Mn2Co3Ge (P-3m1)

The starting structure is a guess, made by putting other elements into another crystal's structure, and relaxing or resizing it with learned potentials.

Our DFT code relaxed the cell in PBEsol, with our DFT code's soft PAW datasets, plane waves to 420 eV, Gaussian smearing of 0.1 eV. That geometry also served for the hybrid HSE06 (our DFT code). A copy was also relaxed with the machine-learned potential PET-OMat-S.

Computing times, on virtual CPUs of a shared AMD EPYC server
Method | k-points | One run
PBEsol (our DFT code) | 9×9×3 | 90 s on 1 CPU
r2SCAN (VASP) | 9×9×3 | not given
HSE06 (our DFT code) | 9×9×3 | 4.1 min on 16 CPUs
PET-OMat-S | n/a | under 1 s on 1 CPU
PBEsol+DMFT (w2dynamics) | 10×10×4 | not given
One run is the wall time to compute the 12-atom cell from scratch, at fixed geometry with those k-points, plus any analysis of its bands, orbitals and charges, which differs between methods. DMFT's k-points and times are for primitive cells, which can have fewer atoms, and one run covers its bands and all the iterations of its loop.

The formation energy's elemental references include antiferromagnetic fcc Mn. HSE06 tends to make a metal's bands too wide and its moments too large, so a GGA is often nearer to measurement. Bulk Mn2Co3Ge was computed with parallel spins. At its relaxed geometry under PBEsol, the lower of two antiparallel starts ends about 40 meV per magnetic atom higher, and no other order was tried.

Property | Method and value
Formation energy (eV/atom) | PBEsol gives −0.173, PET-OMat-S gives −0.197
Spin moment per atom (μB) | PBEsol gives 1.50, HSE06 gives 1.82
Volume per atom (Å³) | PBEsol gives 11.24, PET-OMat-S gives 11.68
Bulk modulus (GPa) | PBEsol gives 228, PET-OMat-S gives 201

It has no band gap in PBEsol, and the states at the Fermi level are mainly Mn d and Co d. It has none in HSE06 either. Dynamical mean-field theory (PBEsol+DMFT in w2dynamics; U = 7.3 eV and J = 0.88 eV on Co d; U = 6 eV and J = 0.76 eV on Mn d) describes the paramagnet at 600 K. Such results depend on U and J. The paramagnet is a bad metal, in which d electrons of Mn scatter too strongly to form quasiparticles, so it has no mass enhancement. It has unscreened d moments of up to 3.4 μB.

A sample of this composition has been made, with a cell that fits P63/mmc (quoted by Larsen et al., 2022).

At 0 K, PBEsol finds no imaginary vibration at the zone centre.

Trigonal, P-3m1 (No. 164), with a = 3.989 Å, c = 9.786 Å
Mn 1a (0, 0, 0), 1b (0, 0, 1/2), 2d (2/3, 1/3, 0.166)
Co 2c (0, 0, 0.249), 2d (2/3, 1/3, 0.418), 2d (1/3, 2/3, 0.082)
Ge 2d (1/3, 2/3, 0.333)